Pb4SSe3 (Pmm2)

This crystal was derived from Ge4SSe3 (Pm; itself made from GeSe by substitution) by replacing Ge by Pb.

Method
Structure relaxed by rev-vdW-DF2 in the program VASP. Also run on that structure: G0W0@PBEsol (VASP), r2SCAN (GPAW) and the hybrid HSE06@PBE (GPAW).

Computing times, on virtual CPUs of a shared server
Method | k-points | One run
rev-vdW-DF2 (VASP) | 5×6×2 | not given
r2SCAN (GPAW) | 5×6×2 | 5.6 min on 4 CPUs
HSE06@PBE (GPAW) | 3×3×1 | 50 s on 2 CPUs
G0W0@PBEsol (VASP) | 2×3×1 | not given
One run is the wall time to compute the 8-atom cell from scratch, at fixed geometry with those k-points, plus any analysis of its bands, orbitals and charges, which differs between methods.

An atom moved by 1.1 Å as the cell relaxed, so its bonds may not be those that it was built with. The G0W0@PBEsol k-mesh misses a band edge, which was reached by a step of 0.55 eV along the rev-vdW-DF2 bands. Spin-orbit coupling is left out of the properties listed below, though the crystal holds Pb. The formation energy's elemental references include the S8 molecule.

Structure
{"space_group": "Pmm2 (No. 25)", "abc_angstrom": [4.319, 12.272, 4.325], "angles": [90, 90, 90], "sites": [["S", "1d", 0.5, 0.5, 0.2435], ["Pb", "2h", 0.5, 0.255, 0.2504], ["Pb", "1a", 0, 0, 0.7509], ["Pb", "1b", 0, 0.5, 0.759], ["Se", "1c", 0.5, 0, 0.2487], ["Se", "2g", 0, 0.2512, 0.7486]]}

Properties
Band gap (eV): rev-vdW-DF2 gives 0.30, G0W0@PBEsol gives 0.48, r2SCAN gives 0.55, HSE06@PBE gives 0.62
Formation energy (eV/atom): rev-vdW-DF2 gives −0.587
Volume per atom (Å³): rev-vdW-DF2 gives 28.66

In rev-vdW-DF2 the gap is direct; the valence edge is mainly Se p and Pb s; the conduction edge is mainly Pb p. Local-orbital vdW-DF2 in the program SIESTA disagrees on the volume per atom, giving 32.94 Å³.